Trigonal Sc4NiPt2Pd from first principles

Sc4NiPt2Pd was built from Sc4RhPt2Pd (R-3m) by replacing Rh by Ni.

VASP relaxed the cell in r2SCAN, with PBE PAW potentials (Sc_sv, Ni, Pd, Pt), a 450 eV cutoff, Gaussian smearing of 0.1 eV. A copy was also relaxed with PBEsol (VASP) and the machine-learned potential MACE-MPA-0.

Computing times, on virtual CPUs of a shared Intel Xeon server
Method | k-points | One run
r2SCAN (VASP) | 10×10×10 | 4.1 min on 8 CPUs
PBEsol (VASP) | 10×10×10 | 2 min on 4 CPUs
mBEEF (VASP) | 10×10×10 | 3.8 min on 12 CPUs
MACE-MPA-0 | n/a | under 1 s on 1 CPU
One run is the wall time to compute the 8-atom cell from scratch, at fixed geometry with those k-points, plus any analysis of its bands, orbitals and charges, which differs between methods.

The properties listed below are for a state with no moment on Ni. The density of states is a broadened average over interpolated bands, and can be 20% or more from the value at the Fermi level itself.

The crystal is trigonal (R-3m). Its primitive cell in fractional coordinates:
a, b, c = 4.609, 4.609, 7.984 Å; α, β, γ = 106.78°, 106.78°, 60°
Sc 0.1227 0.1227 0.3681
Sc 0.8773 0.8773 0.6319
Sc 0.3729 0.3729 0.1188
Sc 0.6271 0.6271 0.8812
Ni 0 0 0
Pd 0.5 0.5 0.5
Pt 0.2503 0.2503 0.7509
Pt 0.7497 0.7497 0.2491

At 0 K, MACE-MPA-0 finds no imaginary vibration in a supercell of 64 atoms.

Formation energy (eV/atom): r2SCAN gives −1.039, PBEsol gives −0.969, MACE-MPA-0 gives −0.988
Volume per atom (Å³): r2SCAN gives 17.31, PBEsol gives 16.87, MACE-MPA-0 gives 17.46
Bulk modulus (GPa): MACE-MPA-0 gives 120
Density of states at E_F (states/eV per atom): r2SCAN gives 0.60, PBEsol gives 0.67

It has no band gap in r2SCAN. r2SCAN in the program GPAW has no result, as it didn't converge within the allowed steps. PBEsol in the program GPAW has no result, as it didn't converge within the allowed steps.